Crystal record: Al2TeSe (P4/mmm)

Al2TeSe was derived from In2TeSe (P4/mmm; itself made from InTe by substitution) by replacing In by Al.

Method
r2SCAN: meta-GGA DFT (VASP), gave the structure
PBEsol: plane-wave DFT (ABINIT), relaxed for itself
PET-MAD-S 1.6: machine-learned potential, relaxed for itself
TPSS: meta-GGA DFT (VASP), relaxed for itself

Computing times, on virtual CPUs of a shared AMD EPYC server
Method | k-points | One run
r2SCAN (VASP) | 10×10×5 | not given
r2SCAN (GPAW) | 10×10×5 | 2 min on 2 CPUs
PBEsol (ABINIT) | 10×10×5 | not given
TPSS (VASP) | 10×10×5 | not given
PET-MAD-S 1.6 | n/a | under 1 s on 1 CPU
One run is the wall time to compute the 4-atom cell from scratch, at fixed geometry with those k-points, plus any analysis of its bands, orbitals and charges, which differs between methods.

A machine-learned potential finds that this structure, once disturbed, distorts and gains at least 429 meV per atom. The Fermi velocity is from interpolated bands, which at times puts it 10 to 20% too low. The density of states is a broadened average over interpolated bands, and can be 20% or more from the value at the Fermi level itself.

Structure
{"space_group": "P4/mmm (No. 123)", "abc_angstrom": [3.458, 3.458, 6.987], "angles": [90, 90, 90], "sites": [["Se", "1c", 0.5, 0.5, 0], ["Al", "2g", 0, 0, 0.2283], ["Te", "1d", 0.5, 0.5, 0.5]]}

Stability
At 0 K, PET-MAD-S 1.6 finds it unstable, with imaginary vibration at the zone centre (down to 129i cm⁻¹). In r2SCAN it is unstable against its elements.

Properties
Property | r2SCAN | PBEsol | PET-MAD-S 1.6 | TPSS
Formation energy (eV/atom) | 0.137 | −0.027 | 0.084 | −0.003
Volume per atom (Å³) | 20.89 | 20.23 | 20.94 | 20.81
Density of states at E_F (states/eV per atom) | 0.43 | 0.49 | n/a | 0.47
Mean Fermi velocity (10⁵ m/s) | 8.6 | 7.9 | n/a | 8.0

It has no band gap in r2SCAN, and the states at the Fermi level are mainly Te p and Al s. With 13×13×6 k-points in place of 10×10×5, r2SCAN gives a density of states at E_F of 0.38 states/eV per atom and a mean Fermi velocity of 10.1 × 10⁵ m/s.